Relaxed structures: Hf2MnPt9

In Hf2MnPt9, the spins of the Mn atoms were started parallel, alternating in sign from one plane of Mn to the next, or absent. The atoms, the lattice and the sizes of the moments relaxed in each state.

Hf2MnPt9 (P4/mmm), spins ferromagnetic, relaxed in PBEsol:
{"group": "P4/mmm", "cell": {"a": 3.953, "c": 11.841}, "sites": [["Hf", "2g", 0, 0, 0.3279], ["Mn", "1a", 0, 0, 0], ["Pt", "1c", 0.5, 0.5, 0], ["Pt", "2e", 0, 0.5, 0.5], ["Pt", "2h", 0.5, 0.5, 0.3318], ["Pt", "4i", 0, 0.5, 0.1631]]}

Hf2MnPt9 (P4/mmm), spins alternating (001) planes, relaxed in PBEsol:
{"group": "P4/mmm", "cell": {"a": 3.96, "c": 11.809}, "sites": [["Hf", "2g", 0, 0, 0.3279], ["Mn", "1a", 0, 0, 0], ["Pt", "1c", 0.5, 0.5, 0], ["Pt", "2e", 0, 0.5, 0.5], ["Pt", "2h", 0.5, 0.5, 0.3319], ["Pt", "4i", 0, 0.5, 0.1631]]}

Hf2MnPt9 (started in P4/mmm), spins alternating (100) planes, relaxed in PBEsol:
{"group": "Pmmm", "cell": {"a": 3.954, "b": 3.955, "c": 11.836}, "sites": [["Hf", "2q", 0, 0, 0.3279], ["Mn", "1a", 0, 0, 0], ["Pt", "1d", 0.5, 0, 0.5], ["Pt", "1f", 0.5, 0.5, 0], ["Pt", "1g", 0, 0.5, 0.5], ["Pt", "2r", 0, 0.5, 0.1633], ["Pt", "2s", 0.5, 0, 0.1631], ["Pt", "2t", 0.5, 0.5, 0.332]]}

Hf2MnPt9 (P4/mmm), spins alternating (110) planes, relaxed in PBEsol:
{"group": "P4/mmm", "cell": {"a": 3.957, "c": 11.823}, "sites": [["Hf", "2g", 0, 0, 0.3276], ["Mn", "1a", 0, 0, 0], ["Pt", "1c", 0.5, 0.5, 0], ["Pt", "2e", 0, 0.5, 0.5], ["Pt", "2h", 0.5, 0.5, 0.3317], ["Pt", "4i", 0, 0.5, 0.163]]}

Hf2MnPt9 (P4/mmm), no spin, relaxed in PBEsol:
{"group": "P4/mmm", "cell": {"a": 3.933, "c": 11.836}, "sites": [["Hf", "2g", 0, 0, 0.328], ["Mn", "1a", 0, 0, 0], ["Pt", "1c", 0.5, 0.5, 0], ["Pt", "2e", 0, 0.5, 0.5], ["Pt", "2h", 0.5, 0.5, 0.33], ["Pt", "4i", 0, 0.5, 0.1594]]}
